Computed properties of CoCd8 (I4/mmm)

This crystal was modelled from CoAu8 (I4/mmm) by replacing Au by Cd.

Method
We optimised the atoms and lattice with plane-wave PBEsol in VASP, keeping the symmetry. We then ran r2SCAN (VASP) on the result. For comparison we relaxed it with the machine-learned potential PET-OMat-S.

Computing times, on virtual CPUs of a shared Intel Xeon server
Method | k-points | One run
PBEsol (VASP) | 8×8×8 | not given
r2SCAN (VASP) | 8×8×8 | not given
PET-OMat-S | n/a | under 1 s on 1 CPU
PBEsol+DMFT (w2dynamics) | 10×10×10 | 10 min on 8 CPUs
One run is the wall time to compute the 9-atom cell from scratch, at fixed geometry with those k-points, plus any analysis of its bands, orbitals and charges, which differs between methods. DMFT's k-points and times are for primitive cells, which can have fewer atoms, and one run covers its bands and all the iterations of its loop.

The density of states is a broadened average over interpolated bands, and can be 20% or more from the value at the Fermi level itself. The spins were started parallel, and another order may lie lower.

Structure
The crystal is tetragonal (I4/mmm). Its primitive cell in POSCAR format:
CoCd8
1.0
-4.5314 4.5314 2.075
4.5314 -4.5314 2.075
4.5314 4.5314 -2.075
Co Cd
1 8
Direct
0 0 0
0.3416 0.3416 0.6833
0.6584 0.6584 0.3167
0.3416 0.6584 0
0.6584 0.3416 0
0 0.3252 0.3252
0 0.6748 0.6748
0.3252 0 0.3252
0.6748 0 0.6748

Stability
At 0 K, PET-OMat-S finds no imaginary vibration in a supercell of 72 atoms. In PBEsol it is unstable against its elements.

Properties
Property | Method and value
Formation energy (eV/atom) | PBEsol gives 0.138, PET-OMat-S gives 0.133
Spin moment per atom (μB) | PBEsol gives 0.03, r2SCAN gives 0.22
Volume per atom (Å³) | PBEsol gives 18.94, PET-OMat-S gives 20.55
Bulk modulus (GPa) | PET-OMat-S gives 53
Density of states at E_F (states/eV per atom) | PBEsol gives 0.50, r2SCAN gives 0.41

It has no band gap in PBEsol. Dynamical mean-field theory (PBEsol+DMFT in w2dynamics; U = 7.3 eV and J = 0.88 eV on Co d) describes the paramagnet at 600 K. Such results depend on U and J. The paramagnet is a Fermi liquid. It has a mass enhancement of 1.6 and no large unscreened d moment.